Relaxed structures: Zr4GaN2S

In Zr4GaN2S, one Zr atom in 16 (site 2 of 2) was replaced by Hf or Bi. All runs used one cell of 32 atoms, in which the atoms and the lattice relaxed.

Zr4GaN2S (P-6m2), relaxed in PBEsol:
{"group": "P-6m2", "cell": {"a": 3.295, "c": 12.888}, "sites": [["Ga", "1a", 0, 0, 0], ["N", "2i", "2/3", "1/3", 0.2624], ["S", "1d", "1/3", "2/3", 0.5], ["Zr", "2g", 0, 0, 0.3605], ["Zr", "2h", "1/3", "2/3", 0.1711]]}

Zr4GaN2S (P-6m2), relaxed in r2SCAN+SOC:
{"group": "P-6m2", "cell": {"a": 3.328, "c": 12.955}, "sites": [["Ga", "1a", 0, 0, 0], ["N", "2i", "2/3", "1/3", 0.262], ["S", "1d", "1/3", "2/3", 0.5], ["Zr", "2g", 0, 0, 0.3596], ["Zr", "2h", "1/3", "2/3", 0.1698]]}

Zr4GaN2S (P-6m2), relaxed in HSE06:
{"group": "P-6m2", "cell": {"a": 3.307, "c": 12.959}, "sites": [["Ga", "1a", 0, 0, 0], ["N", "2i", "2/3", "1/3", 0.2626], ["S", "1d", "1/3", "2/3", 0.5], ["Zr", "2g", 0, 0, 0.3603], ["Zr", "2h", "1/3", "2/3", 0.1716]]}

Zr4GaN2S (P-6m2), relaxed in HSEsol:
{"group": "P-6m2", "cell": {"a": 3.284, "c": 12.879}, "sites": [["Ga", "1a", 0, 0, 0], ["N", "2i", "2/3", "1/3", 0.2624], ["S", "1d", "1/3", "2/3", 0.5], ["Zr", "2g", 0, 0, 0.3605], ["Zr", "2h", "1/3", "2/3", 0.1713]]}

Hf substituting for Zr (site 2 of 2) in Zr4GaN2S (P-6m2), 1 in 16, relaxed in r2SCAN:
{"group": "P3m1", "cell": {"a": 6.647, "c": 12.952}, "sites": [["Ga", "1b", "1/3", "2/3", 0.0002], ["Ga", "3d", 0.3215, 0.1607, 0.0006], ["Hf", "1a", 0, 0, 0.1718], ["N", "1c", "2/3", "1/3", 0.2612], ["N", "1c", "2/3", "1/3", 0.739], ["N", "3d", 0.1645, 0.329, 0.2605], ["N", "3d", 0.1676, 0.3352, 0.7382], ["S", "1a", 0, 0, 0.5], ["S", "3d", 0.0004, 0.5002, 0.4999], ["Zr", "1a", 0, 0, 0.8284], ["Zr", "1b", "1/3", "2/3", 0.3588], ["Zr", "1b", "1/3", "2/3", 0.6406], ["Zr", "3d", 0.3339, 0.167, 0.6405], ["Zr", "3d", 0.3346, 0.1673, 0.3598], ["Zr", "3d", 0.5001, 0.0003, 0.8317], ["Zr", "3d", 0.5002, 0.0003, 0.1687]]}

Hf substituting for Zr (site 2 of 2) in Zr4GaN2S (P-6m2), 1 in 16, relaxed in PBEsol:
{"group": "P3m1", "cell": {"a": 6.582, "c": 12.883}, "sites": [["Ga", "1b", "1/3", "2/3", 0.0002], ["Ga", "3d", 0.3257, 0.1628, 0.0005], ["Hf", "1a", 0, 0, 0.1722], ["N", "1c", "2/3", "1/3", 0.2621], ["N", "1c", "2/3", "1/3", 0.7383], ["N", "3d", 0.1647, 0.3295, 0.2611], ["N", "3d", 0.1672, 0.3343, 0.7378], ["S", "1a", 0, 0, 0.5001], ["S", "3d", 0.0005, 0.5002, 0.4999], ["Zr", "1a", 0, 0, 0.828], ["Zr", "1b", "1/3", "2/3", 0.3597], ["Zr", "1b", "1/3", "2/3", 0.6397], ["Zr", "3d", 0.3338, 0.1669, 0.6396], ["Zr", "3d", 0.3341, 0.167, 0.3607], ["Zr", "3d", 0.5001, 0.0001, 0.83], ["Zr", "3d", 0.5002, 0.0003, 0.1704]]}

Hf substituting for Zr (site 2 of 2) in Zr4GaN2S (P-6m2), 1 in 16, relaxed in r2SCAN+SOC:
{"group": "P3m1", "cell": {"a": 6.648, "c": 12.946}, "sites": [["Ga", "1b", "1/3", "2/3", 0.0002], ["Ga", "3d", 0.3207, 0.1604, 0.0007], ["Hf", "1a", 0, 0, 0.172], ["N", "1c", "2/3", "1/3", 0.2611], ["N", "1c", "2/3", "1/3", 0.7391], ["N", "3d", 0.1645, 0.329, 0.2604], ["N", "3d", 0.1677, 0.3354, 0.7382], ["S", "1a", 0, 0, 0.5], ["S", "3d", 0.0004, 0.5002, 0.4999], ["Zr", "1a", 0, 0, 0.8282], ["Zr", "1b", "1/3", "2/3", 0.3587], ["Zr", "1b", "1/3", "2/3", 0.6406], ["Zr", "3d", 0.334, 0.167, 0.6406], ["Zr", "3d", 0.3347, 0.1673, 0.3597], ["Zr", "3d", 0.5001, 0.0003, 0.8318], ["Zr", "3d", 0.5002, 0.0004, 0.1687]]}

Hf substituting for Zr (site 2 of 2) in Zr4GaN2S (P-6m2), 1 in 16, relaxed in HSE06:
{"group": "P3m1", "cell": {"a": 6.606, "c": 12.958}, "sites": [["Ga", "1b", "1/3", "2/3", 0.0002], ["Ga", "3d", 0.3284, 0.1642, 0.0004], ["Hf", "1a", 0, 0, 0.1721], ["N", "1c", "2/3", "1/3", 0.2624], ["N", "1c", "2/3", "1/3", 0.7379], ["N", "3d", 0.1645, 0.329, 0.2614], ["N", "3d", 0.167, 0.3339, 0.7376], ["S", "1a", 0, 0, 0.5001], ["S", "3d", 0.0004, 0.5002, 0.5], ["Zr", "1a", 0, 0, 0.8278], ["Zr", "1b", "1/3", "2/3", 0.3597], ["Zr", "1b", "1/3", "2/3", 0.6398], ["Zr", "3d", 0.3336, 0.1668, 0.6397], ["Zr", "3d", 0.3342, 0.1671, 0.3606], ["Zr", "3d", 0.5, 0, 0.8292], ["Zr", "3d", 0.5001, 0.0002, 0.1712]]}

Bi substituting for Zr (site 2 of 2) in Zr4GaN2S (P-6m2), 1 in 16, relaxed in r2SCAN:
{"group": "P3m1", "cell": {"a": 6.689, "c": 13.13}, "sites": [["Bi", "1a", 0, 0, 0.1], ["Ga", "1b", "1/3", "2/3", 0.0019], ["Ga", "3d", 0.4005, 0.2002, 0.9917], ["N", "1c", "2/3", "1/3", 0.2652], ["N", "1c", "2/3", "1/3", 0.735], ["N", "3d", 0.1613, 0.3227, 0.7377], ["N", "3d", 0.175, 0.35, 0.2763], ["S", "1a", 0, 0, 0.5009], ["S", "3d", 0.5019, 0.0038, 0.5035], ["Zr", "1a", 0, 0, 0.8391], ["Zr", "1b", "1/3", "2/3", 0.3709], ["Zr", "1b", "1/3", "2/3", 0.6407], ["Zr", "3d", 0.003, 0.5015, 0.8241], ["Zr", "3d", 0.0063, 0.5032, 0.1804], ["Zr", "3d", 0.3286, 0.1643, 0.3604], ["Zr", "3d", 0.3328, 0.1664, 0.6414]]}

Bi substituting for Zr (site 2 of 2) in Zr4GaN2S (P-6m2), 1 in 16, relaxed in PBEsol:
{"group": "P3m1", "cell": {"a": 6.611, "c": 13.074}, "sites": [["Bi", "1a", 0, 0, 0.1055], ["Ga", "1b", "1/3", "2/3", 0.0016], ["Ga", "3d", 0.3968, 0.1984, 0.9914], ["N", "1c", "2/3", "1/3", 0.2655], ["N", "1c", "2/3", "1/3", 0.7349], ["N", "3d", 0.1622, 0.3245, 0.7376], ["N", "3d", 0.1734, 0.3469, 0.2751], ["S", "1a", 0, 0, 0.5009], ["S", "3d", 0.5018, 0.0035, 0.5035], ["Zr", "1a", 0, 0, 0.8371], ["Zr", "1b", "1/3", "2/3", 0.3714], ["Zr", "1b", "1/3", "2/3", 0.6396], ["Zr", "3d", 0.0027, 0.5014, 0.8237], ["Zr", "3d", 0.0062, 0.5031, 0.1808], ["Zr", "3d", 0.33, 0.165, 0.3618], ["Zr", "3d", 0.3323, 0.1662, 0.6405]]}

Bi substituting for Zr (site 2 of 2) in Zr4GaN2S (P-6m2), 1 in 16, relaxed in r2SCAN+SOC:
{"group": "P3m1", "cell": {"a": 6.691, "c": 13.128}, "sites": [["Bi", "1a", 0, 0, 0.0992], ["Ga", "1b", "1/3", "2/3", 0.0019], ["Ga", "3d", 0.401, 0.2005, 0.9918], ["N", "1c", "2/3", "1/3", 0.2652], ["N", "1c", "2/3", "1/3", 0.735], ["N", "3d", 0.1614, 0.3228, 0.7377], ["N", "3d", 0.175, 0.35, 0.2763], ["S", "1a", 0, 0, 0.5009], ["S", "3d", 0.5019, 0.0039, 0.5035], ["Zr", "1a", 0, 0, 0.8386], ["Zr", "1b", "1/3", "2/3", 0.371], ["Zr", "1b", "1/3", "2/3", 0.6408], ["Zr", "3d", 0.003, 0.5015, 0.8242], ["Zr", "3d", 0.0065, 0.5032, 0.1805], ["Zr", "3d", 0.3285, 0.1643, 0.3603], ["Zr", "3d", 0.3328, 0.1664, 0.6414]]}

Bi substituting for Zr (site 2 of 2) in Zr4GaN2S (P-6m2), 1 in 16, relaxed in HSE06:
{"group": "P3m1", "cell": {"a": 6.644, "c": 13.141}, "sites": [["Bi", "1a", 0, 0, 0.1022], ["Ga", "1b", "1/3", "2/3", 0.0018], ["Ga", "3d", 0.3978, 0.1989, 0.9913], ["N", "1c", "2/3", "1/3", 0.2654], ["N", "1c", "2/3", "1/3", 0.7349], ["N", "3d", 0.1615, 0.323, 0.7373], ["N", "3d", 0.1745, 0.349, 0.2764], ["S", "1a", 0, 0, 0.5007], ["S", "3d", 0.5019, 0.0038, 0.5035], ["Zr", "1a", 0, 0, 0.8378], ["Zr", "1b", "1/3", "2/3", 0.3715], ["Zr", "1b", "1/3", "2/3", 0.6399], ["Zr", "3d", 0.0027, 0.5014, 0.8228], ["Zr", "3d", 0.0065, 0.5032, 0.1821], ["Zr", "3d", 0.3297, 0.1649, 0.3611], ["Zr", "3d", 0.3325, 0.1663, 0.6408]]}

Bi substituting for Zr (site 2 of 2) in Zr4GaN2S (P-6m2), 1 in 16, relaxed in HSEsol:
{"group": "P3m1", "cell": {"a": 6.596, "c": 13.053}, "sites": [["Bi", "1a", 0, 0, 0.1026], ["Ga", "1b", "1/3", "2/3", 0.0017], ["Ga", "3d", 0.398, 0.199, 0.9915], ["N", "1c", "2/3", "1/3", 0.2653], ["N", "1c", "2/3", "1/3", 0.7351], ["N", "3d", 0.1617, 0.3233, 0.7375], ["N", "3d", 0.1741, 0.3482, 0.2758], ["S", "1a", 0, 0, 0.5007], ["S", "3d", 0.5018, 0.0037, 0.5034], ["Zr", "1a", 0, 0, 0.8379], ["Zr", "1b", "1/3", "2/3", 0.3715], ["Zr", "1b", "1/3", "2/3", 0.6399], ["Zr", "3d", 0.0027, 0.5013, 0.8233], ["Zr", "3d", 0.0063, 0.5032, 0.1815], ["Zr", "3d", 0.3299, 0.1649, 0.3613], ["Zr", "3d", 0.3325, 0.1663, 0.6407]]}
